Ir2NiAg2 (R-3m)

This crystal was modelled from Ir2Pd3 (R-3m) by replacing 66.7% of the Pd by Cu in an ordered pattern, then replacing Pd by Ni, then replacing Cu by Ag.

Structure relaxed by r2SCAN in a DFT program. Relaxed separately: PBEsol and the machine-learned potential PET-OMat-S.

Computing times, on virtual CPUs of a shared AMD EPYC server
Method | k-points | One run
r2SCAN | 15×15×15 | 2.8 min on 2 CPUs
PBEsol | 15×15×15 | 2.9 min on 1 CPU
r2SCAN+rVV10 | 15×15×15 | 1.8 min on 6 CPUs
PET-OMat-S | n/a | under 1 s on 1 CPU
PBEsol+DMFT (w2dynamics) | 14×14×14 | not given
One run is the wall time to compute the 5-atom cell from scratch, at fixed geometry with those k-points, plus any analysis of its bands, orbitals and charges, which differs between methods. DMFT's k-points and times are for primitive cells, which can have fewer atoms, and one run covers its bands and all the iterations of its loop.

r2SCAN tends to overstate a metal's moments. The density of states is a broadened average over interpolated bands, and can be 20% or more from the value at the Fermi level itself. Bulk Ir2NiAg2 was computed with parallel spins. At its relaxed geometry under PBEsol, one antiparallel start ends within 15 meV per magnetic atom, so the true order is left open. That test may not hold for r2SCAN, which finds much larger moments.

The crystal is trigonal (R-3m). Its primitive cell in POSCAR format:
Ir2NiAg2
1.0
-2.734 0 0
-1.367 -2.3677 0
1.367 0.7892 11.3026
Ni Ag Ir
1 2 2
Direct
0 0 0
0.3971 0.3971 0.1913
0.6029 0.6029 0.8087
0.1981 0.1981 0.5942
0.8019 0.8019 0.4058

Formation energy (eV/atom): r2SCAN gives 0.276, PBEsol gives 0.250, PET-OMat-S gives 0.242
Spin moment per atom (μB): r2SCAN gives 0.12, PBEsol gives 0.04
Volume per atom (Å³): r2SCAN gives 14.63, PBEsol gives 14.33, PET-OMat-S gives 14.96
Bulk modulus (GPa): PBEsol gives 217, PET-OMat-S gives 181
Density of states at E_F (states/eV per atom): r2SCAN gives 0.87, PBEsol gives 0.92
Shear modulus (GPa): PBEsol gives 93, PET-OMat-S gives 74

It has no band gap in r2SCAN, and the states at the Fermi level are mainly Ir d and Ni d. Dynamical mean-field theory (PBEsol+DMFT in w2dynamics; U = 8.5 eV and J = 0.93 eV on Ni d) describes the paramagnet at 600 K. Such results depend on U and J. The paramagnet is a Fermi liquid. It has a mass enhancement of 1.7 and no large unscreened d moment.

At 0 K, r2SCAN finds no imaginary vibration at the zone centre. In r2SCAN it is unstable against its elements.